Relaxed structures: Ba2YCu3O8

One point defect at a time was put into Ba2YCu3O8: O vacancy (site 3 of 3); Cu vacancy (6-fold site). The perfect cell has 28 atoms. Its lattice was held, and the atoms relaxed.

Ba2YCu3O8 (P4/mmm), relaxed in r2SCAN:
{"group": "P4/mmm", "cell": {"a": 3.881, "c": 11.42}, "sites": [["Ba", "2h", 0.5, 0.5, 0.1699], ["Cu", "1a", 0, 0, 0], ["Cu", "2g", 0, 0, 0.3468], ["O", "2f", 0, 0.5, 0], ["O", "2g", 0, 0, 0.1707], ["O", "4i", 0, 0.5, 0.3776], ["Y", "1d", 0.5, 0.5, 0.5]]}

A neutral O vacancy (site 3 of 3) in Ba2YCu3O8 (P4/mmm), 28-atom cell, relaxed in r2SCAN:
{"group": "Fmmm", "cell": {"a": 7.762, "b": 7.762, "c": 22.84}, "sites": [["Ba", "16n", 0.2415, 0, 0.4117], ["Cu", "8h", 0, 0.2423, 0.5], ["Cu", "16m", 0, 0.248, 0.1755], ["O", "4b", 0, 0, 0.5], ["O", "8e", 0.25, 0.25, 0], ["O", "8i", 0, 0, 0.1898], ["O", "8i", 0, 0, 0.3131], ["O", "16j", 0.25, 0.25, 0.1886], ["O", "16m", 0, 0.2332, 0.0815], ["Y", "8d", 0.25, 0, 0.25]]}

A neutral O vacancy (site 3 of 3) in Ba2YCu3O8 (P4/mmm), 28-atom cell, relaxed in PBE:
{"group": "Fmmm", "cell": {"a": 7.833, "b": 7.833, "c": 23.182}, "sites": [["Ba", "16n", 0.2407, 0, 0.4123], ["Cu", "8h", 0, 0.2429, 0.5], ["Cu", "16m", 0, 0.2477, 0.1747], ["O", "4b", 0, 0, 0.5], ["O", "8e", 0.25, 0.25, 0], ["O", "8i", 0, 0, 0.1909], ["O", "8i", 0, 0, 0.313], ["O", "16j", 0.25, 0.25, 0.1892], ["O", "16m", 0, 0.2312, 0.0818], ["Y", "8d", 0.25, 0, 0.25]]}

A neutral Cu vacancy (6-fold site) in Ba2YCu3O8 (P4/mmm), 28-atom cell, relaxed in r2SCAN:
{"group": "I4/mmm", "cell": {"a": 5.488, "c": 22.84}, "sites": [["Ba", "8g", 0, 0.5, 0.0827], ["Cu", "2b", 0, 0, 0.5], ["Cu", "4e", 0, 0, 0.1759], ["Cu", "4e", 0, 0, 0.325], ["O", "4e", 0, 0, 0.0976], ["O", "4e", 0, 0, 0.4123], ["O", "8h", 0.2357, 0.2357, 0.5], ["O", "16m", 0.2482, 0.2482, 0.3103], ["Y", "4d", 0, 0.5, 0.25]]}

A neutral Cu vacancy (6-fold site) in Ba2YCu3O8 (P4/mmm), 28-atom cell, relaxed in PBE:
{"group": "I4/mmm", "cell": {"a": 5.539, "c": 23.182}, "sites": [["Ba", "8g", 0, 0.5, 0.0819], ["Cu", "2b", 0, 0, 0.5], ["Cu", "4e", 0, 0, 0.1756], ["Cu", "4e", 0, 0, 0.3254], ["O", "4e", 0, 0, 0.097], ["O", "4e", 0, 0, 0.4104], ["O", "8h", 0.2357, 0.2357, 0.5], ["O", "16m", 0.2486, 0.2486, 0.3094], ["Y", "4d", 0, 0.5, 0.25]]}
